Relaxed structures: RbN3

In RbN3, every Rb atom was replaced by Na, K or Cs. Each began in the structure of RbN3, and the atoms and the lattice relaxed within its symmetry.

RbN3 (P4/mmm), relaxed in LDA (GPAW):
{"group": "P4/mmm", "cell": {"a": 3.581, "c": 5.465}, "sites": [["N", "1a", 0, 0, 0], ["N", "2g", 0, 0, 0.215], ["Rb", "1d", 0.5, 0.5, 0.5]]}

NaN3 (P4/mmm), unstable to distortion according to a learned potential, relaxed in r2SCAN (VASP):
{"group": "P4/mmm", "cell": {"a": 3.191, "c": 5.182}, "sites": [["N", "1a", 0, 0, 0], ["N", "2g", 0, 0, 0.2277], ["Na", "1d", 0.5, 0.5, 0.5]]}

NaN3 (P4/mmm), unstable to distortion according to a learned potential, relaxed in PBEsol (Quantum ESPRESSO):
{"group": "P4/mmm", "cell": {"a": 3.213, "c": 5.194}, "sites": [["N", "1a", 0, 0, 0], ["N", "2g", 0, 0, 0.2278], ["Na", "1d", 0.5, 0.5, 0.5]]}

NaN3 (P4/mmm), unstable to distortion according to a learned potential, relaxed in LDA (CP2K):
{"group": "P4/mmm", "cell": {"a": 3.115, "c": 5.128}, "sites": [["N", "1a", 0, 0, 0], ["N", "2g", 0, 0, 0.2313], ["Na", "1d", 0.5, 0.5, 0.5]]}

KN3 (P4/mmm), relaxed in r2SCAN (VASP):
{"group": "P4/mmm", "cell": {"a": 3.547, "c": 5.449}, "sites": [["K", "1d", 0.5, 0.5, 0.5], ["N", "1a", 0, 0, 0], ["N", "2g", 0, 0, 0.2168]]}

KN3 (P4/mmm), relaxed in LDA (CP2K):
{"group": "P4/mmm", "cell": {"a": 3.415, "c": 5.341}, "sites": [["K", "1d", 0.5, 0.5, 0.5], ["N", "1a", 0, 0, 0], ["N", "2g", 0, 0, 0.2224]]}

CsN3 (P4/mmm), relaxed in r2SCAN (VASP):
{"group": "P4/mmm", "cell": {"a": 3.999, "c": 5.703}, "sites": [["Cs", "1d", 0.5, 0.5, 0.5], ["N", "1a", 0, 0, 0], ["N", "2g", 0, 0, 0.2075]]}

CsN3 (P4/mmm), relaxed in LDA (GPAW):
{"group": "P4/mmm", "cell": {"a": 3.812, "c": 5.582}, "sites": [["Cs", "1d", 0.5, 0.5, 0.5], ["N", "1a", 0, 0, 0], ["N", "2g", 0, 0, 0.2106]]}

KN3 (P4/mmm), held on the lattice of RbN3, relaxed in r2SCAN (VASP):
{"group": "P4/mmm", "cell": {"a": 3.74, "c": 5.572}, "sites": [["K", "1d", 0.5, 0.5, 0.5], ["N", "1a", 0, 0, 0], ["N", "2g", 0, 0, 0.2125]]}

KN3 (P4/mmm), held on the lattice of RbN3, relaxed in LDA (CP2K):
{"group": "P4/mmm", "cell": {"a": 3.602, "c": 5.464}, "sites": [["K", "1d", 0.5, 0.5, 0.5], ["N", "1a", 0, 0, 0], ["N", "2g", 0, 0, 0.2181]]}
